Relaxed structures: IrCo3Si4

One point defect at a time was put into IrCo3Si4: Ir vacancy; Co-on-Ir antisite. The perfect cell has 32 atoms. Its lattice was held, and the atoms relaxed.

A neutral Ir vacancy in IrCo3Si4 (R3), 32-atom cell, relaxed in r2SCAN:
{"group": "R3", "cell": {"a": 12.679, "c": 7.794}, "sites": [["Co", "9b", 0.013, 0.6301, 0.3862], ["Co", "9b", 0.0149, 0.1298, 0.3803], ["Co", "9b", 0.0378, 0.2102, 0.7192], ["Co", "9b", 0.1838, 0.4683, 0.7114], ["Ir", "9b", 0.1646, 0.3334, 0.1923], ["Si", "3a", 0, 0, 0.1461], ["Si", "9b", 0.0454, 0.8579, 0.9451], ["Si", "9b", 0.0531, 0.3487, 0.9389], ["Si", "9b", 0.1304, 0.1113, 0.6119], ["Si", "9b", 0.1495, 0.7018, 0.9444], ["Si", "9b", 0.1654, 0.8311, 0.5024]]}

A neutral Ir vacancy in IrCo3Si4 (R3), 32-atom cell, relaxed in PBE:
{"group": "R3", "cell": {"a": 12.806, "c": 7.86}, "sites": [["Co", "9b", 0.0117, 0.6297, 0.3851], ["Co", "9b", 0.0144, 0.1295, 0.3801], ["Co", "9b", 0.0381, 0.2097, 0.7193], ["Co", "9b", 0.1836, 0.4684, 0.7111], ["Ir", "9b", 0.1643, 0.3335, 0.1932], ["Si", "3a", 0, 0, 0.1469], ["Si", "9b", 0.0452, 0.8585, 0.9449], ["Si", "9b", 0.0536, 0.349, 0.9388], ["Si", "9b", 0.1307, 0.1111, 0.6121], ["Si", "9b", 0.1488, 0.7015, 0.9448], ["Si", "9b", 0.1655, 0.8316, 0.5026]]}

A neutral Co-on-Ir antisite in IrCo3Si4 (R3), 32-atom cell, relaxed in r2SCAN:
{"group": "R3", "cell": {"a": 12.679, "c": 7.794}, "sites": [["Co", "3a", 0, 0, 0.8542], ["Co", "9b", 0.0142, 0.6298, 0.3845], ["Co", "9b", 0.0143, 0.129, 0.3822], ["Co", "9b", 0.0364, 0.2152, 0.7183], ["Co", "9b", 0.1828, 0.4663, 0.7137], ["Ir", "9b", 0.1663, 0.3336, 0.1914], ["Si", "3a", 0, 0, 0.1565], ["Si", "9b", 0.0008, 0.5009, 0.1685], ["Si", "9b", 0.0476, 0.8536, 0.9415], ["Si", "9b", 0.0522, 0.3493, 0.94], ["Si", "9b", 0.129, 0.1115, 0.614], ["Si", "9b", 0.1502, 0.7022, 0.9422]]}

A neutral Co-on-Ir antisite in IrCo3Si4 (R3), 32-atom cell, relaxed in PBE:
{"group": "R3", "cell": {"a": 12.806, "c": 7.86}, "sites": [["Co", "3a", 0, 0, 0.8547], ["Co", "9b", 0.0135, 0.6298, 0.3841], ["Co", "9b", 0.0139, 0.1289, 0.3819], ["Co", "9b", 0.0366, 0.2148, 0.718], ["Co", "9b", 0.1825, 0.4661, 0.7136], ["Ir", "9b", 0.1662, 0.3336, 0.192], ["Si", "3a", 0, 0, 0.1569], ["Si", "9b", 0.001, 0.5009, 0.1685], ["Si", "9b", 0.0479, 0.854, 0.9417], ["Si", "9b", 0.0524, 0.3497, 0.9401], ["Si", "9b", 0.1294, 0.1115, 0.6137], ["Si", "9b", 0.1497, 0.7019, 0.9426]]}
